Relaxed structures: InTaO4

Biaxial strain was applied to InTaO4 in the (001) plane. Positive strain is tensile. The atoms and the rest of the lattice relaxed, so that the only stress is the imposed one.

InTaO4 (Cmcm), relaxed in TPSS (VASP):
{"group": "Cmcm", "cell": {"a": 6.048, "b": 8.986, "c": 6.753}, "sites": [["In", "4a", 0, 0, 0], ["O", "8f", 0, 0.2351, 0.5323], ["O", "8g", 0.2381, 0.0245, 0.25], ["Ta", "4c", 0, 0.3547, 0.75]]}

InTaO4 (Cmcm), relaxed in optB88-vdW (SIESTA):
{"group": "Cmcm", "cell": {"a": 6.084, "b": 8.807, "c": 6.766}, "sites": [["In", "4a", 0, 0, 0], ["O", "8f", 0, 0.2427, 0.028], ["O", "8g", 0.2395, 0.0171, 0.75], ["Ta", "4c", 0, 0.3604, 0.25]]}

InTaO4 (Cmcm), -0.8% biaxial strain in the (001) plane, relaxed in HSE06 (our DFT code):
{"group": "Cmcm", "cell": {"a": 5.939, "b": 8.861, "c": 6.755}, "sites": [["In", "4a", 0, 0, 0], ["O", "8f", 0, 0.2343, 0.5339], ["O", "8g", 0.2379, 0.0246, 0.25], ["Ta", "4c", 0, 0.3537, 0.75]]}

InTaO4 (Cmcm), -0.8% biaxial strain in the (001) plane, relaxed in PBEsol (our DFT code):
{"group": "Cmcm", "cell": {"a": 5.953, "b": 8.783, "c": 6.719}, "sites": [["In", "4a", 0, 0, 0], ["O", "8f", 0, 0.2376, 0.0302], ["O", "8g", 0.2375, 0.0208, 0.75], ["Ta", "4c", 0, 0.3567, 0.25]]}

InTaO4 (Cmcm), -0.8% biaxial strain in the (001) plane, relaxed in r2SCAN (our DFT code):
{"group": "Cmcm", "cell": {"a": 5.96, "b": 8.775, "c": 6.72}, "sites": [["In", "4a", 0, 0, 0], ["O", "8f", 0, 0.2378, 0.5306], ["O", "8g", 0.2375, 0.0207, 0.25], ["Ta", "4c", 0, 0.3572, 0.75]]}

InTaO4 (Cmcm), -0.8% biaxial strain in the (001) plane, relaxed in optB88-vdW (SIESTA):
{"group": "Cmcm", "cell": {"a": 6.035, "b": 8.739, "c": 6.81}, "sites": [["In", "4a", 0, 0, 0], ["O", "8f", 0, 0.2439, 0.0277], ["O", "8g", 0.2389, 0.0152, 0.75], ["Ta", "4c", 0, 0.3608, 0.25]]}

InTaO4 (Cmcm), -1.6% biaxial strain in the (001) plane, relaxed in HSE06 (our DFT code):
{"group": "Cmcm", "cell": {"a": 5.891, "b": 8.789, "c": 6.799}, "sites": [["In", "4a", 0, 0, 0], ["O", "8f", 0, 0.2356, 0.5335], ["O", "8g", 0.2373, 0.0228, 0.25], ["Ta", "4c", 0, 0.3542, 0.75]]}

InTaO4 (Cmcm), -1.6% biaxial strain in the (001) plane, relaxed in PBEsol (our DFT code):
{"group": "Cmcm", "cell": {"a": 5.905, "b": 8.713, "c": 6.763}, "sites": [["In", "4a", 0, 0, 0], ["O", "8f", 0, 0.2389, 0.0297], ["O", "8g", 0.2369, 0.0189, 0.75], ["Ta", "4c", 0, 0.3572, 0.25]]}

InTaO4 (Cmcm), -1.6% biaxial strain in the (001) plane, relaxed in r2SCAN (our DFT code):
{"group": "Cmcm", "cell": {"a": 5.912, "b": 8.704, "c": 6.764}, "sites": [["In", "4a", 0, 0, 0], ["O", "8f", 0, 0.2392, 0.0301], ["O", "8g", 0.2368, 0.0188, 0.75], ["Ta", "4c", 0, 0.3577, 0.25]]}

InTaO4 (Cmcm), -1.6% biaxial strain in the (001) plane, relaxed in optB88-vdW (SIESTA):
{"group": "Cmcm", "cell": {"a": 5.987, "b": 8.669, "c": 6.857}, "sites": [["In", "4a", 0, 0, 0], ["O", "8f", 0, 0.2452, 0.0274], ["O", "8g", 0.2383, 0.0133, 0.75], ["Ta", "4c", 0, 0.3613, 0.25]]}

InTaO4 (Cmcm), -2.4% biaxial strain in the (001) plane, relaxed in HSE06 (our DFT code):
{"group": "Cmcm", "cell": {"a": 5.843, "b": 8.718, "c": 6.845}, "sites": [["In", "4a", 0, 0, 0], ["O", "8f", 0, 0.2369, 0.533], ["O", "8g", 0.2367, 0.021, 0.25], ["Ta", "4c", 0, 0.3547, 0.75]]}

InTaO4 (Cmcm), -2.4% biaxial strain in the (001) plane, relaxed in PBEsol (our DFT code):
{"group": "Cmcm", "cell": {"a": 5.857, "b": 8.642, "c": 6.809}, "sites": [["In", "4a", 0, 0, 0], ["O", "8f", 0, 0.2404, 0.5292], ["O", "8g", 0.2363, 0.0169, 0.25], ["Ta", "4c", 0, 0.3576, 0.75]]}

InTaO4 (Cmcm), -2.4% biaxial strain in the (001) plane, relaxed in r2SCAN (our DFT code):
{"group": "Cmcm", "cell": {"a": 5.864, "b": 8.633, "c": 6.811}, "sites": [["In", "4a", 0, 0, 0], ["O", "8f", 0, 0.2407, 0.5296], ["O", "8g", 0.2362, 0.0169, 0.25], ["Ta", "4c", 0, 0.3581, 0.75]]}

InTaO4 (Cmcm), -2.4% biaxial strain in the (001) plane, relaxed in TPSS (VASP):
{"group": "Cmcm", "cell": {"a": 5.903, "b": 8.771, "c": 6.884}, "sites": [["In", "4a", 0, 0, 0], ["O", "8f", 0, 0.2392, 0.0308], ["O", "8g", 0.2362, 0.0188, 0.75], ["Ta", "4c", 0, 0.3562, 0.25]]}

InTaO4 (Cmcm), -2.4% biaxial strain in the (001) plane, relaxed in optB88-vdW (SIESTA):
{"group": "Cmcm", "cell": {"a": 5.938, "b": 8.599, "c": 6.907}, "sites": [["In", "4a", 0, 0, 0], ["O", "8f", 0, 0.2466, 0.0271], ["O", "8g", 0.2377, 0.0115, 0.75], ["Ta", "4c", 0, 0.3615, 0.25]]}

InTaO4 (Cmcm), -2.4% biaxial strain in the (001) plane, other dimensions held, relaxed in HSE06 (our DFT code):
{"group": "Cmcm", "cell": {"a": 5.843, "b": 8.718, "c": 6.713}, "sites": [["In", "4a", 0, 0, 0], ["O", "8f", 0, 0.2379, 0.529], ["O", "8g", 0.238, 0.019, 0.25], ["Ta", "4c", 0, 0.3555, 0.75]]}

InTaO4 (Cmcm), -2.4% biaxial strain in the (001) plane, other dimensions held, relaxed in PBEsol (our DFT code):
{"group": "Cmcm", "cell": {"a": 5.857, "b": 8.642, "c": 6.676}, "sites": [["In", "4a", 0, 0, 0], ["O", "8f", 0, 0.2412, 0.525], ["O", "8g", 0.238, 0.0148, 0.25], ["Ta", "4c", 0, 0.3583, 0.75]]}

InTaO4 (Cmcm), -2.4% biaxial strain in the (001) plane, other dimensions held, relaxed in r2SCAN (our DFT code):
{"group": "Cmcm", "cell": {"a": 5.864, "b": 8.633, "c": 6.677}, "sites": [["In", "4a", 0, 0, 0], ["O", "8f", 0, 0.2415, 0.5255], ["O", "8g", 0.2379, 0.0149, 0.25], ["Ta", "4c", 0, 0.3588, 0.75]]}

InTaO4 (Cmcm), -2.4% biaxial strain in the (001) plane, other dimensions held, relaxed in optB88-vdW (SIESTA):
{"group": "Cmcm", "cell": {"a": 5.938, "b": 8.599, "c": 6.765}, "sites": [["In", "4a", 0, 0, 0], ["O", "8f", 0, 0.2473, 0.0228], ["O", "8g", 0.2395, 0.0093, 0.75], ["Ta", "4c", 0, 0.3622, 0.25]]}
